Relaxed structures: MgCd3

Films of MgCd3 with (111) faces were cut to different thicknesses. Each has the bulk's composition, and bare surfaces. The in-plane lattice was held at the bulk's, and all atoms relaxed.

MgCd3 (Pm-3m), relaxed in PBE (VASP):
{"group": "Pm-3m", "cell": {"a": 4.456}, "sites": [["Cd", "3c", 0, 0.5, 0.5], ["Mg", "1a", 0, 0, 0]]}

The (111) surface of MgCd3 (Pm-3m), 5.1 Å film, relaxed in PBE (VASP):
8
Lattice="6.3013 0 0 -3.1507 5.4571 0 0 0 15.5725" pbc="T T F"
Cd 0 1.811 6.388
Cd -1.582 4.552 6.388
Cd 1.582 4.552 6.388
Mg 3.151 1.819 6.533
Mg 0 3.638 9.04
Cd 1.568 0.906 9.184
Cd 4.733 0.906 9.184
Cd 3.151 3.646 9.184

The (111) surface of MgCd3 (Pm-3m), 7.7 Å film, relaxed in PBE (VASP):
12
Lattice="6.3013 0 0 -3.1507 5.4571 0 0 0 18.145" pbc="T T F"
Cd 0 1.815 6.3
Cd -1.579 4.55 6.3
Cd 1.579 4.55 6.3
Mg 3.151 1.819 6.427
Cd 1.575 0.91 9.073
Cd 4.726 0.91 9.073
Mg 0 3.638 9.073
Cd 3.151 3.638 9.073
Mg 0 0 11.718
Cd 3.151 0.004 11.845
Cd 1.579 2.727 11.845
Cd 4.723 2.727 11.845

The (111) surface of MgCd3 (Pm-3m), 10.3 Å film, relaxed in PBE (VASP):
16
Lattice="6.3013 0 0 -3.1507 5.4571 0 0 0 20.7175" pbc="T T F"
Cd 0 1.816 6.332
Cd -1.578 4.549 6.332
Cd 1.578 4.549 6.332
Mg 3.151 1.819 6.482
Cd 1.57 0.906 9.037
Cd 4.732 0.906 9.037
Mg 0 3.638 9.041
Cd 3.151 3.645 9.037
Mg 0 0 11.677
Cd -1.57 2.732 11.68
Cd 1.57 2.732 11.68
Cd 0 5.45 11.68
Mg 3.151 1.819 14.235
Cd 0 1.822 14.385
Cd -1.573 4.546 14.385
Cd 1.573 4.546 14.385
